Relaxed structures: SnTi2S6

The amount of Bi in SnTi2S6 was varied, by putting it in place of one S atom (site 1 of 3) in cells of 36 and 9 atoms. In each cell the atoms and the lattice relaxed.

Bi substituting for S (site 1 of 3) in SnTi2S6 (P-3m1), 4.17% Bi, spin-polarized, relaxed in PBE+D3(BJ):
{"group": "P3m1", "cell": {"a": 6.972, "c": 17.062}, "sites": [["Bi", "1a", 0, 0, 0.0487], ["S", "1a", 0, 0, 0.4109], ["S", "1a", 0, 0, 0.7537], ["S", "1c", "2/3", "1/3", 0.2538], ["S", "1c", "2/3", "1/3", 0.5916], ["S", "1c", "2/3", "1/3", 0.9157], ["S", "3d", 0.0008, 0.5004, 0.4111], ["S", "3d", 0.0051, 0.5026, 0.7547], ["S", "3d", 0.1633, 0.3266, 0.9169], ["S", "3d", 0.1651, 0.3301, 0.2438], ["S", "3d", 0.1664, 0.3329, 0.5918], ["S", "3d", 0.5004, 0.0007, 0.0836], ["Sn", "1b", "1/3", "2/3", 0.502], ["Sn", "3d", 0.3332, 0.1666, 0.5013], ["Ti", "1b", "1/3", "2/3", 0.1628], ["Ti", "1b", "1/3", "2/3", 0.8403], ["Ti", "3d", 0.3378, 0.1689, 0.832], ["Ti", "3d", 0.3523, 0.1762, 0.1717]]}

Bi substituting for S (site 1 of 3) in SnTi2S6 (P-3m1), 16.7% Bi, spin-polarized, relaxed in PBE+D3(BJ):
9
Lattice="1.7444 -3.0214 0 1.7444 3.0214 0 0 0 17.9281" pbc="T T T"
Bi 1.744 1.007 1.151
Ti 0 0 3.43
S 1.744 -1.007 4.677
S 1.744 1.007 7.506
Sn 0 0 9.049
S 1.744 -1.007 10.588
S 1.744 1.007 13.381
Ti 0 0 14.748
S 1.744 -1.007 16.147
